Relaxed structures: Ag2ZnIn

In Ag2ZnIn, every In atom was replaced by Ga, Cd or Sn. Each began in the structure of Ag2ZnIn, and the atoms and the lattice relaxed within its symmetry.

Ag2ZnIn (I-4m2), relaxed in PBEsol (our DFT code):
{"group": "I-4m2", "cell": {"a": 4.11, "c": 8.191}, "sites": [["Ag", "2a", 0, 0, 0], ["Ag", "2d", 0, 0.5, 0.75], ["In", "2c", 0, 0.5, 0.25], ["Zn", "2b", 0, 0, 0.5]]}

Ag2ZnIn (I-4m2), relaxed in SOGGA11 (VASP):
{"group": "I-4m2", "cell": {"a": 4.268, "c": 8.438}, "sites": [["Ag", "2a", 0, 0, 0], ["Ag", "2d", 0, 0.5, 0.75], ["In", "2c", 0, 0.5, 0.25], ["Zn", "2b", 0, 0, 0.5]]}

Ag2ZnIn (I-4m2), relaxed in optB88-vdW (CP2K):
{"group": "I-4m2", "cell": {"a": 4.264, "c": 8.339}, "sites": [["Ag", "2a", 0, 0, 0], ["Ag", "2d", 0, 0.5, 0.75], ["In", "2c", 0, 0.5, 0.25], ["Zn", "2b", 0, 0, 0.5]]}

Ag2ZnGa (I-4m2), relaxed in PBEsol (our DFT code):
{"group": "I-4m2", "cell": {"a": 3.96, "c": 8.067}, "sites": [["Ag", "2a", 0, 0, 0], ["Ag", "2d", 0, 0.5, 0.75], ["Ga", "2c", 0, 0.5, 0.25], ["Zn", "2b", 0, 0, 0.5]]}

Ag2ZnGa (I-4m2), relaxed in SOGGA11 (VASP):
{"group": "I-4m2", "cell": {"a": 4.122, "c": 8.238}, "sites": [["Ag", "2a", 0, 0, 0], ["Ag", "2d", 0, 0.5, 0.75], ["Ga", "2c", 0, 0.5, 0.25], ["Zn", "2b", 0, 0, 0.5]]}

Ag2ZnGa (I-4m2), relaxed in optB88-vdW (CP2K):
{"group": "I-4m2", "cell": {"a": 4.113, "c": 8.189}, "sites": [["Ag", "2a", 0, 0, 0], ["Ag", "2d", 0, 0.5, 0.75], ["Ga", "2c", 0, 0.5, 0.25], ["Zn", "2b", 0, 0, 0.5]]}

Ag2ZnCd (I-4m2), relaxed in PBEsol (our DFT code):
{"group": "I-4m2", "cell": {"a": 3.955, "c": 8.566}, "sites": [["Ag", "2a", 0, 0, 0], ["Ag", "2d", 0, 0.5, 0.75], ["Cd", "2c", 0, 0.5, 0.25], ["Zn", "2b", 0, 0, 0.5]]}

Ag2ZnCd (I-4m2), relaxed in SOGGA11 (VASP):
{"group": "I-4m2", "cell": {"a": 4.099, "c": 8.876}, "sites": [["Ag", "2a", 0, 0, 0], ["Ag", "2d", 0, 0.5, 0.75], ["Cd", "2c", 0, 0.5, 0.25], ["Zn", "2b", 0, 0, 0.5]]}

Ag2ZnCd (I-4m2), relaxed in optB88-vdW (CP2K):
{"group": "I-4m2", "cell": {"a": 4.065, "c": 8.79}, "sites": [["Ag", "2a", 0, 0, 0], ["Ag", "2d", 0, 0.5, 0.75], ["Cd", "2c", 0, 0.5, 0.25], ["Zn", "2b", 0, 0, 0.5]]}

Ag2ZnSn (I-4m2), unstable to distortion according to a learned potential, relaxed in PBEsol (our DFT code):
{"group": "I-4m2", "cell": {"a": 4.129, "c": 8.42}, "sites": [["Ag", "2a", 0, 0, 0], ["Ag", "2d", 0, 0.5, 0.75], ["Sn", "2c", 0, 0.5, 0.25], ["Zn", "2b", 0, 0, 0.5]]}

Ag2ZnSn (I-4m2), unstable to distortion according to a learned potential, relaxed in SOGGA11 (VASP):
{"group": "I-4m2", "cell": {"a": 4.275, "c": 8.674}, "sites": [["Ag", "2a", 0, 0, 0], ["Ag", "2d", 0, 0.5, 0.75], ["Sn", "2c", 0, 0.5, 0.25], ["Zn", "2b", 0, 0, 0.5]]}

Ag2ZnSn (I-4m2), unstable to distortion according to a learned potential, relaxed in optB88-vdW (CP2K):
{"group": "I-4m2", "cell": {"a": 4.298, "c": 8.639}, "sites": [["Ag", "2a", 0, 0, 0], ["Ag", "2d", 0, 0.5, 0.75], ["Sn", "2c", 0, 0.5, 0.25], ["Zn", "2b", 0, 0, 0.5]]}

Ag2ZnCd (I-4m2), held on the lattice of Ag2ZnIn, relaxed in r2SCAN (our DFT code):
{"group": "I-4m2", "cell": {"a": 4.163, "c": 8.217}, "sites": [["Ag", "2a", 0, 0, 0], ["Ag", "2d", 0, 0.5, 0.75], ["Cd", "2c", 0, 0.5, 0.25], ["Zn", "2b", 0, 0, 0.5]]}

Ag2ZnCd (I-4m2), held on the lattice of Ag2ZnIn, relaxed in PBEsol (our DFT code):
{"group": "I-4m2", "cell": {"a": 4.11, "c": 8.191}, "sites": [["Ag", "2a", 0, 0, 0], ["Ag", "2d", 0, 0.5, 0.75], ["Cd", "2c", 0, 0.5, 0.25], ["Zn", "2b", 0, 0, 0.5]]}

Ag2ZnCd (I-4m2), held on the lattice of Ag2ZnIn, relaxed in SOGGA11 (VASP):
{"group": "I-4m2", "cell": {"a": 4.268, "c": 8.438}, "sites": [["Ag", "2a", 0, 0, 0], ["Ag", "2d", 0, 0.5, 0.75], ["Cd", "2c", 0, 0.5, 0.25], ["Zn", "2b", 0, 0, 0.5]]}

Ag2ZnCd (I-4m2), held on the lattice of Ag2ZnIn, relaxed in optB88-vdW (CP2K):
{"group": "I-4m2", "cell": {"a": 4.264, "c": 8.339}, "sites": [["Ag", "2a", 0, 0, 0], ["Ag", "2d", 0, 0.5, 0.75], ["Cd", "2c", 0, 0.5, 0.25], ["Zn", "2b", 0, 0, 0.5]]}
